Trigonal Pt5Co2SiGe3 from first principles

This crystal was derived from Ni5Co2SiGe3 (P3m1; itself made from Ni7Ge4 by substitution) by replacing Ni by Pt.

Structure relaxed by PBEsol in the program VASP. Relaxed separately: the machine-learned potential MACE-MPA-0.

Computing times, on virtual CPUs of a shared Intel Xeon server
Method | k-points | One run
PBEsol (VASP) | 9×9×3 | not given
v2-sregTM (VASP) | 9×9×3 | not given
r2SCAN (GPAW) | 9×9×3 | 2.6 min on 8 CPUs
MACE-MPA-0 | n/a | under 1 s on 1 CPU
One run is the wall time to compute the 11-atom cell from scratch, at fixed geometry with those k-points, plus any analysis of its bands, orbitals and charges, which differs between methods.

The cell's proportions changed by 22% as it relaxed. A machine-learned potential finds that this structure, once disturbed, distorts and gains at least 114 meV per atom. The properties listed below are for a state with no moment on Co. The density of states is a broadened average over interpolated bands, and can be 20% or more from the value at the Fermi level itself.

Property | PBEsol | MACE-MPA-0
Formation energy (eV/atom) | −0.259 | −0.247
Volume per atom (Å³) | 14.81 | 15.34
Density of states within 0.4 eV of E_F (states/eV per atom) | 0.55 | n/a

It has no band gap in PBEsol, and the states at the Fermi level are mainly Pt d and Co d.

At 0 K, MACE-MPA-0 finds it unstable, with imaginary vibration at the zone centre (down to 30i cm⁻¹).

data_Pt5Co2SiGe3
_symmetry_space_group_name_H-M 'P3m1'
_symmetry_Int_Tables_number 156
_cell_length_a 3.941
_cell_length_b 3.941
_cell_length_c 12.116
_cell_angle_alpha 90
_cell_angle_beta 90
_cell_angle_gamma 120
loop_
_atom_site_label
_atom_site_fract_x
_atom_site_fract_y
_atom_site_fract_z
Si1 0.3333 0.6667 0.001
Co1 0 0 0.6265
Co2 0.6667 0.3333 0.5021
Pt1 0 0 0.3859
Pt2 0 0 0.8842
Pt3 0 0 0.0937
Pt4 0.3333 0.6667 0.226
Pt5 0.3333 0.6667 0.7612
Ge1 0.6667 0.3333 0.2952
Ge2 0.6667 0.3333 0.697
Ge3 0.3333 0.6667 0.5272